Relaxed structures: SnSi5

In SnSi5, one Sn atom in 4 was replaced by In, Sb or Bi. All runs used one cell of 24 atoms, in which the atoms and the lattice relaxed.

In substituting for Sn in SnSi5 (P2/m), 1 in 4, relaxed in PBE (VASP):
24
Lattice="5.6975 3.9441 0.0024 -5.6975 3.9441 -0.0024 0.0053 3.9441 12.0308" pbc="T T T"
Si 0.481 3.971 1.103
Si 0.481 7.861 1.103
Sn 2.089 1.972 1.169
Sn 2.148 5.916 1.152
Si -0.756 3.939 3.15
Si -0.756 7.893 3.15
Si -2.089 5.916 3.246
Si 3.599 5.916 3.277
Si 0.733 3.944 5.058
Si -3.585 5.916 5.062
Si 2.114 5.916 5.098
Si 0.733 7.888 5.058
Si -2.127 5.916 6.93
Si -0.742 3.951 6.983
Si 3.583 5.916 6.964
Si -0.742 7.882 6.983
Si -3.607 5.916 8.749
Si 2.084 5.916 8.78
Si 0.757 3.931 8.884
Si 0.757 7.901 8.884
In -2.125 5.916 10.824
Sn -2.086 9.86 10.858
Si -0.44 3.963 10.953
Si -0.44 7.869 10.953

Sb substituting for Sn in SnSi5 (P2/m), 1 in 4, relaxed in PBE (VASP):
24
Lattice="5.6271 4.0074 0.0145 -5.6271 4.0074 -0.0145 0.0308 4.0074 11.9656" pbc="T T T"
Si -5.147 4.038 1.066
Si 0.48 3.977 1.081
Sn 2.085 2.004 1.206
Sn 2.017 6.011 1.233
Si -0.723 4.015 3.139
Si -0.723 8.008 3.139
Si -2.023 6.011 3.263
Si 3.62 6.011 3.256
Si 0.763 4.008 5.027
Si 0.763 8.014 5.027
Si -3.534 6.011 5.067
Si 2.096 6.011 5.051
Si -0.72 4.001 6.927
Si -2.046 6.011 6.908
Si 3.573 6.011 6.9
Si -0.72 8.021 6.927
Si -3.591 6.011 8.687
Si 2.066 6.011 8.703
Si 0.758 4.024 8.82
Si 0.758 7.998 8.82
Sb -2.043 6.011 10.794
Sn -2.073 10.019 10.78
Si -0.447 8.045 10.875
Si 5.18 7.985 10.89

Bi substituting for Sn in SnSi5 (P2/m), 1 in 4, relaxed in PBE (VASP):
24
Lattice="5.6402 4.0227 0.0171 -5.6402 4.0227 -0.0171 0.0364 4.0227 12.0054" pbc="T T T"
Si -5.15 4.044 1.082
Si 0.491 4.002 1.099
Sn 2.085 2.011 1.199
Sn 2.012 6.034 1.312
Si -0.728 4.03 3.155
Si -0.728 8.038 3.155
Si -2.031 6.034 3.256
Si 3.638 6.034 3.307
Si 0.763 4.024 5.045
Si 0.763 8.044 5.045
Si -3.545 6.034 5.062
Si 2.101 6.034 5.087
Si -0.727 4.02 6.944
Si -2.051 6.034 6.895
Si 3.58 6.034 6.936
Si -0.727 8.048 6.944
Si -3.629 6.034 8.636
Si 2.072 6.034 8.742
Si 0.762 4.034 8.835
Si 0.762 8.034 8.835
Bi -2.054 6.034 10.829
Sn -2.068 10.057 10.816
Si 5.242 7.965 10.933
Si -0.399 8.126 10.916
